Monoclinic Ag3InGa2Te6 from first principles

This crystal was modelled from AgGaTe2 (P-4m2) by replacing 33.3% of the Ga by In in an ordered pattern.

We optimised the atoms and lattice with plane-wave r2SCAN in our DFT code, keeping the symmetry. We then ran the hybrid HSE06 (VASP) on the result. For comparison we relaxed it with PBEsol (our DFT code).

Computing times, on virtual CPUs of a shared AMD EPYC server
Method | k-points | One run
r2SCAN (our DFT code) | 4×4×3 | 2.2 min on 1 CPU
r2SCAN (VASP) | 4×4×3 | not given
PBEsol (our DFT code) | 4×4×3 | 89 s on 1 CPU
r2SCAN+D3(BJ)-ATM (our DFT code) | 4×4×3 | 56 s on 1 CPU
PBE0 (VASP) | 2×2×2 | not given
HSE06 (VASP) | 2×2×2 | not given
One run is the wall time to compute the 12-atom cell from scratch, at fixed geometry with those k-points, plus any analysis of its bands, orbitals and charges, which differs between methods.

Spin-orbit coupling is left out of the properties listed below, though the crystal holds Te.

The crystal is monoclinic (C2). Its primitive cell in fractional coordinates:
a, b, c = 6.228, 7.894, 9.044 Å; α, β, γ = 70.75°, 90°, 113.24°
In 0.6662 0.3333 0.1667
Ga 0.9974 0.9947 0.5053
Ga 0.3361 0.6719 0.828
Ag 0.0018 0.9997 0.9952
Ag 0.3354 0.6669 0.3381
Ag 0.6632 0.3333 0.6667
Te 0.5708 0.6744 0.0734
Te 0.9245 0.3208 0.4251
Te 0.2482 0.9919 0.7444
Te 0.937 0.3459 0.9083
Te 0.2298 0.9923 0.2599
Te 0.5896 0.6747 0.5889

Property | Method and value
Band gap (eV) | r2SCAN gives 0.16, HSE06 gives 0.60, PBEsol gives 0.00
Formation energy (eV/atom) | r2SCAN gives −0.328, PBEsol gives −0.202
Volume per atom (Å³) | r2SCAN gives 31.78, PBEsol gives 30.91
Bulk modulus (GPa) | PBEsol gives 47
Shear modulus (GPa) | PBEsol gives 15
Debye temperature from elasticity (K) | PBEsol gives 169

The r2SCAN gap is so narrow that the bands may be crossed or inverted. PBE0 typically makes a semiconductor's gap 0.5 eV too wide. The hybrid PBE0 in the program VASP disagrees on the band gap, giving 1.16 eV.

At 0 K, r2SCAN finds no imaginary vibration at the zone centre.